Relaxed structures: Ti5TaN6

Films of Ti5TaN6 with (010) faces were cut to different thicknesses. Each has the bulk's composition, and bare surfaces. Indices refer to the conventional cell of the ordered crystal (C2/m). On the cubic axes of the simpler crystal in which Ti and Ta aren't told apart, (010) is of the type {110}. The in-plane lattice was held at the bulk's, and all atoms relaxed.

Ti5TaN6 (C2/m), relaxed in PBEsol:
{"group": "C2/m", "cell": {"a": 5.187, "b": 8.992, "c": 5.189, "beta": 109.47}, "sites": [["N", "4i", 0.248, 0, 0.7536], ["N", "8j", 0.2478, 0.1683, 0.2485], ["Ta", "2d", 0, 0.5, 0.5], ["Ti", "2a", 0, 0, 0], ["Ti", "4g", 0, 0.3309, 0], ["Ti", "4h", 0, 0.1662, 0.5]]}

The (010) surface of Ti5TaN6 (C2/m), 4.5 Å film, relaxed in r2SCAN:
12
Lattice="5.2221 -0.0003 0 -1.7392 4.9223 0 0 0 16.0404" pbc="T T F"
N 3.49 1.242 6.541
N -0.007 3.68 6.541
Ti 0 0 6.689
Ti 1.741 2.461 6.689
Ta 2.611 0 8.02
N 0.854 1.242 8.02
Ti -0.87 2.461 8.02
N 2.629 3.68 8.02
Ti 0 0 9.351
Ti 1.741 2.461 9.351
N 3.49 1.242 9.499
N -0.007 3.68 9.499

The (010) surface of Ti5TaN6 (C2/m), 4.5 Å film, relaxed in PBEsol:
12
Lattice="5.189 -0.0007 0 -1.7285 4.8906 0 0 0 16.0404" pbc="T T F"
N 3.47 1.236 6.538
N -0.009 3.654 6.538
Ti 0 0 6.69
Ti 1.73 2.445 6.69
Ta 2.594 0 8.02
N 0.846 1.236 8.02
Ti -0.864 2.445 8.02
N 2.614 3.654 8.02
Ti 0 0 9.351
Ti 1.73 2.445 9.351
N 3.47 1.236 9.502
N -0.009 3.654 9.502

The (010) surface of Ti5TaN6 (C2/m), 9.0 Å film, relaxed in r2SCAN:
24
Lattice="5.2221 -0.0003 0 -1.7392 4.9223 0 0 0 20.5356" pbc="T T F"
N 3.492 1.245 6.534
N -0.009 3.677 6.534
Ti 0 0 6.697
Ti 1.741 2.461 6.695
Ta 2.611 0 7.917
Ti -0.87 2.461 7.896
N 0.85 1.242 7.997
N 2.633 3.68 7.997
Ti 0 0 9.497
N 3.482 1.235 9.534
Ti 1.741 2.461 9.469
N 0.001 3.687 9.534
N 0.87 1.226 11.002
Ti -0.87 2.461 11.039
N 2.613 3.696 11.002
Ti 2.611 0 11.067
N 3.503 1.218 12.539
N -0.02 3.704 12.539
Ti 0 0 12.639
Ta 1.741 2.461 12.618
Ti 2.611 0 13.841
Ti -0.87 2.461 13.838
N 0.861 1.216 14.001
N 2.622 3.706 14.001

The (010) surface of Ti5TaN6 (C2/m), 9.0 Å film, relaxed in PBEsol:
24
Lattice="5.189 -0.0007 0 -1.7285 4.8906 0 0 0 20.5356" pbc="T T F"
N 3.47 1.238 6.544
N -0.01 3.652 6.544
Ti 0 0 6.714
Ti 1.73 2.445 6.711
Ta 2.594 0 7.944
Ti -0.864 2.445 7.925
N 0.842 1.237 8.009
N 2.618 3.653 8.009
Ti 0 0 9.502
N 3.462 1.23 9.541
Ti 1.73 2.445 9.478
N -0.002 3.66 9.541
N 0.862 1.215 10.994
Ti -0.864 2.445 11.033
N 2.598 3.675 10.994
Ti 2.594 0 11.058
N 3.483 1.208 12.527
N -0.022 3.682 12.527
Ti 0 0 12.611
Ta 1.73 2.445 12.592
Ti 2.594 0 13.824
Ti -0.864 2.445 13.821
N 0.855 1.207 13.992
N 2.606 3.683 13.992

The (010) surface of Ti5TaN6 (C2/m), 13.5 Å film, relaxed in r2SCAN:
36
Lattice="5.2221 -0.0003 0 -1.7392 4.9223 0 0 0 25.0308" pbc="T T F"
N 3.49 1.244 6.522
N -0.008 3.678 6.522
Ti 0 0 6.687
Ti 1.741 2.461 6.683
Ta 2.611 0 7.906
Ti -0.87 2.461 7.887
N 0.85 1.243 7.982
N 2.633 3.679 7.982
Ti 0 0 9.497
N 3.482 1.235 9.524
Ti 1.741 2.461 9.467
N 0.001 3.687 9.524
N 0.869 1.224 10.988
Ti -0.87 2.461 11.044
N 2.613 3.698 10.988
Ti 2.611 0 11.072
Ti 0 0 12.515
N 3.508 1.222 12.515
Ta 1.741 2.461 12.515
N -0.025 3.7 12.515
Ti 2.611 0 13.959
N 0.869 1.224 14.043
Ti -0.87 2.461 13.987
N 2.613 3.698 14.043
Ti 0 0 15.533
N 3.482 1.235 15.506
N 0.001 3.687 15.506
Ti 1.741 2.461 15.564
N 0.85 1.243 17.049
N 2.633 3.679 17.049
Ta 2.611 0 17.125
Ti -0.87 2.461 17.144
Ti 0 0 18.344
Ti 1.741 2.461 18.348
N 3.49 1.244 18.509
N -0.008 3.678 18.509

The (010) surface of Ti5TaN6 (C2/m), 13.5 Å film, relaxed in PBEsol:
36
Lattice="5.189 -0.0007 0 -1.7285 4.8906 0 0 0 25.0308" pbc="T T F"
N 3.469 1.237 6.545
N -0.009 3.652 6.545
Ti 0 0 6.717
Ti 1.73 2.445 6.713
Ta 2.594 0 7.948
Ti -0.864 2.445 7.932
N 0.843 1.237 8.01
N 2.618 3.653 8.01
Ti 0 0 9.517
N 3.462 1.23 9.546
Ti 1.73 2.445 9.491
N -0.001 3.66 9.546
N 0.862 1.213 10.992
N 2.599 3.677 10.992
Ti 2.594 0 11.076
Ti -0.864 2.445 11.051
Ti 0 0 12.515
N 3.487 1.211 12.515
Ta 1.73 2.445 12.515
N -0.027 3.679 12.515
Ti 2.594 0 13.955
N 0.862 1.213 14.039
Ti -0.864 2.445 13.979
N 2.599 3.677 14.039
Ti 0 0 15.514
N 3.462 1.23 15.485
Ti 1.73 2.445 15.54
N -0.001 3.66 15.485
N 0.843 1.237 17.021
N 2.618 3.653 17.021
Ta 2.594 0 17.083
Ti -0.864 2.445 17.098
Ti 0 0 18.314
Ti 1.73 2.445 18.317
N 3.469 1.237 18.486
N -0.009 3.652 18.486
